Relaxed structures: PbCl2

One point defect at a time was put into PbCl2: Cl interstitial; Pb interstitial. The perfect cell has 24 atoms. Its lattice was held, and the atoms relaxed.

PbCl2 (Fm-3m), relaxed in r2SCAN+rVV10 (our DFT code):
{"group": "Fm-3m", "cell": {"a": 6.961}, "sites": [["Cl", "8c", 0.25, 0.25, 0.25], ["Pb", "4a", 0, 0, 0]]}

PbCl2 (Fm-3m), relaxed in rVV10 (our DFT code):
{"group": "Fm-3m", "cell": {"a": 7.035}, "sites": [["Cl", "8c", 0.25, 0.25, 0.25], ["Pb", "4a", 0, 0, 0]]}

PbCl2 (Fm-3m), relaxed in LDA (CP2K):
{"group": "Fm-3m", "cell": {"a": 6.825}, "sites": [["Cl", "8c", 0.25, 0.25, 0.25], ["Pb", "4a", 0, 0, 0]]}

A neutral Cl interstitial in PbCl2 (Fm-3m), 24-atom cell, spin-polarized, relaxed in r2SCAN+rVV10 (our DFT code) (doubtful: the cell, or its vacuum, may be too small for this result):
25
Lattice="-9.8441 0 0 4.922 -8.5252 0 4.922 2.8417 8.0376" pbc="T T T"
Pb 0.066 -8.351 0.143
Pb -2.907 -3.687 0.15
Pb -4.572 -7.941 0.311
Cl -0.238 -2.289 0.588
Cl -2.058 -6.395 0.751
Cl -5.323 -2.624 1.308
Cl -2.289 0.19 1.362
Cl 1.081 -4.951 2.049
Cl 4.783 -5.946 2.672
Cl 1.473 -0.687 2.749
Cl -2.382 -3.8 3.01
Cl -5.054 0.335 3.123
Pb -2.512 -6.696 3.774
Pb 2.301 -6.664 3.905
Pb 0.244 -3.036 4.083
Pb -4.623 -2.417 4.179
Cl -2.082 -0.915 4.764
Cl 2.839 -3.764 4.99
Cl -0.3 -5.523 5.419
Cl 1.1 1.099 6.216
Cl 4.418 -0.698 6.293
Cl 6.383 -3.681 6.465
Cl -0.041 -2.429 7.033
Cl -2.386 1.826 7.005
Pb -2.573 -1.009 7.577

A neutral Cl interstitial in PbCl2 (Fm-3m), 24-atom cell, spin-polarized, relaxed in rVV10 (our DFT code) (doubtful: the cell, or its vacuum, may be too small for this result):
25
Lattice="-9.9489 0 0 4.9744 -8.616 0 4.9744 2.872 8.1232" pbc="T T T"
Pb 0.055 -8.437 0.132
Pb -2.895 -3.708 0.138
Pb -4.626 -8.012 0.292
Cl -0.209 -2.298 0.658
Cl -2.062 -6.451 0.75
Cl -5.402 -2.664 1.317
Cl -2.311 0.201 1.358
Cl 1.105 -5 2.062
Cl 4.842 -6.013 2.72
Cl 1.51 -0.719 2.794
Cl -2.404 -3.857 3.048
Cl -5.106 0.329 3.15
Pb -2.529 -6.769 3.834
Pb 2.342 -6.742 3.95
Pb 0.23 -3.04 4.134
Pb -4.702 -2.455 4.212
Cl -2.084 -0.929 4.794
Cl 2.868 -3.816 5.057
Cl -0.327 -5.591 5.497
Cl 4.431 -0.703 6.336
Cl 1.099 1.106 6.269
Cl 6.45 -3.719 6.537
Cl -0.037 -2.446 7.109
Cl -2.411 1.856 7.057
Pb -2.635 -1.025 7.675

A neutral Cl interstitial in PbCl2 (Fm-3m), 24-atom cell, spin-polarized, relaxed in LDA (CP2K) (doubtful):
25
Lattice="-9.6514 0 0 4.8257 -8.3584 0 4.8257 2.7861 7.8803" pbc="T T T"
Pb 0.04 -8.216 0.122
Pb -2.712 -3.607 0.094
Pb -4.493 -7.808 0.308
Cl -2.003 -6.281 0.765
Cl -0.219 -2.208 0.854
Cl -5.186 -2.569 1.205
Cl -2.266 0.314 1.308
Cl 1.011 -4.894 2.03
Cl 4.734 -5.791 2.656
Cl 1.537 -0.594 2.763
Cl -2.328 -3.772 2.959
Cl -4.935 0.326 3.047
Pb -2.415 -6.542 3.719
Pb 2.272 -6.531 3.817
Pb 0.186 -2.905 3.974
Pb -4.619 -2.416 4.073
Cl -2.083 -0.935 4.632
Cl 2.751 -3.731 4.937
Cl -0.281 -5.415 5.322
Cl 4.355 -0.743 6.096
Cl 1.113 1.075 6.068
Cl 6.259 -3.657 6.263
Cl -2.362 1.78 6.85
Cl -0.031 -2.367 6.892
Pb -2.691 -0.999 7.412

A neutral Pb interstitial in PbCl2 (Fm-3m), 24-atom cell, relaxed in r2SCAN+rVV10 (our DFT code):
{"group": "Fmm2", "cell": {"a": 13.922, "b": 13.922, "c": 13.922}, "sites": [["Cl", "16e", 0.1223, 0.1223, 0.8752], ["Cl", "16e", 0.1223, 0.1223, 0.1248], ["Cl", "16e", 0.1403, 0.1403, 0.6316], ["Cl", "16e", 0.1403, 0.1403, 0.3684], ["Pb", "4a", 0, 0, 0], ["Pb", "4a", 0, 0, 0.3861], ["Pb", "4a", 0, 0, 0.6137], ["Pb", "8b", 0.25, 0.25, 0], ["Pb", "8c", 0, 0.2499, 0.7501], ["Pb", "8d", 0.25, 0, 0.25]]}

A neutral Pb interstitial in PbCl2 (Fm-3m), 24-atom cell, relaxed in rVV10 (our DFT code):
{"group": "Fmm2", "cell": {"a": 14.07, "b": 14.07, "c": 14.07}, "sites": [["Cl", "16e", 0.1223, 0.1224, 0.1246], ["Cl", "16e", 0.1224, 0.1223, 0.8755], ["Cl", "16e", 0.1404, 0.1404, 0.3679], ["Cl", "16e", 0.1404, 0.1404, 0.6321], ["Pb", "4a", 0, 0, 0], ["Pb", "4a", 0, 0, 0.3861], ["Pb", "4a", 0, 0, 0.6135], ["Pb", "8b", 0.25, 0.25, 0], ["Pb", "8c", 0, 0.2499, 0.7501], ["Pb", "8d", 0.2499, 0, 0.25]]}

A neutral Pb interstitial in PbCl2 (Fm-3m), 24-atom cell, relaxed in LDA (CP2K):
{"group": "I4mm", "cell": {"a": 9.651, "c": 13.649}, "sites": [["Cl", "8d", 0, 0.245, 0.8753], ["Cl", "8d", 0, 0.245, 0.1247], ["Cl", "8d", 0, 0.2803, 0.6317], ["Cl", "8d", 0, 0.2803, 0.3683], ["Pb", "2a", 0, 0, 0], ["Pb", "2a", 0, 0, 0.3871], ["Pb", "2a", 0, 0, 0.6126], ["Pb", "4b", 0, 0.5, 0], ["Pb", "8c", 0.25, 0.25, 0.75]]}
